Relaxed structures: Cs2TeCl6

Biaxial strain was applied to Cs2TeCl6 in the (001) plane. Positive strain is tensile. The atoms and the rest of the lattice relaxed, so that the only stress is the imposed one.

Cs2TeCl6 (Fm-3m), -2% biaxial strain in the (001) plane, relaxed in r2SCAN:
{"group": "I4/mmm", "cell": {"a": 7.328, "c": 10.756}, "sites": [["Cl", "4e", 0, 0, 0.2383], ["Cl", "8h", 0.2462, 0.2462, 0], ["Cs", "4d", 0, 0.5, 0.25], ["Te", "2a", 0, 0, 0]]}

Cs2TeCl6 (Fm-3m), -2% biaxial strain in the (001) plane, relaxed in PBEsol:
{"group": "I4/mmm", "cell": {"a": 7.235, "c": 10.619}, "sites": [["Cl", "4e", 0, 0, 0.2402], ["Cl", "8h", 0.2483, 0.2483, 0], ["Cs", "4d", 0, 0.5, 0.25], ["Te", "2a", 0, 0, 0]]}

Cs2TeCl6 (Fm-3m), -1% biaxial strain in the (001) plane, relaxed in r2SCAN:
{"group": "I4/mmm", "cell": {"a": 7.403, "c": 10.665}, "sites": [["Cl", "4e", 0, 0, 0.2401], ["Cl", "8h", 0.2441, 0.2441, 0], ["Cs", "4d", 0, 0.5, 0.25], ["Te", "2a", 0, 0, 0]]}

Cs2TeCl6 (Fm-3m), +1% biaxial strain in the (001) plane, relaxed in r2SCAN:
{"group": "I4/mmm", "cell": {"a": 7.552, "c": 10.477}, "sites": [["Cl", "4e", 0, 0, 0.2439], ["Cl", "8h", 0.2397, 0.2397, 0], ["Cs", "4d", 0, 0.5, 0.25], ["Te", "2a", 0, 0, 0]]}

Cs2TeCl6 (Fm-3m), +1% biaxial strain in the (001) plane, relaxed in PBEsol:
{"group": "I4/mmm", "cell": {"a": 7.456, "c": 10.351}, "sites": [["Cl", "4e", 0, 0, 0.2457], ["Cl", "8h", 0.2417, 0.2417, 0], ["Cs", "4d", 0, 0.5, 0.25], ["Te", "2a", 0, 0, 0]]}

Cs2TeCl6 (Fm-3m), +2% biaxial strain in the (001) plane, relaxed in r2SCAN:
{"group": "I4/mmm", "cell": {"a": 7.627, "c": 10.381}, "sites": [["Cl", "4e", 0, 0, 0.246], ["Cl", "8h", 0.2376, 0.2376, 0], ["Cs", "4d", 0, 0.5, 0.25], ["Te", "2a", 0, 0, 0]]}

Cs2TeCl6 (Fm-3m), +2% biaxial strain in the (001) plane, other dimensions held, relaxed in r2SCAN:
{"group": "I4/mmm", "cell": {"a": 7.627, "c": 10.574}, "sites": [["Cl", "4e", 0, 0, 0.2419], ["Cl", "8h", 0.2376, 0.2376, 0], ["Cs", "4d", 0, 0.5, 0.25], ["Te", "2a", 0, 0, 0]]}

Cs2TeCl6 (Fm-3m), +2% biaxial strain in the (001) plane, other dimensions held, relaxed in PBEsol:
{"group": "I4/mmm", "cell": {"a": 7.53, "c": 10.44}, "sites": [["Cl", "4e", 0, 0, 0.2438], ["Cl", "8h", 0.2395, 0.2395, 0], ["Cs", "4d", 0, 0.5, 0.25], ["Te", "2a", 0, 0, 0]]}
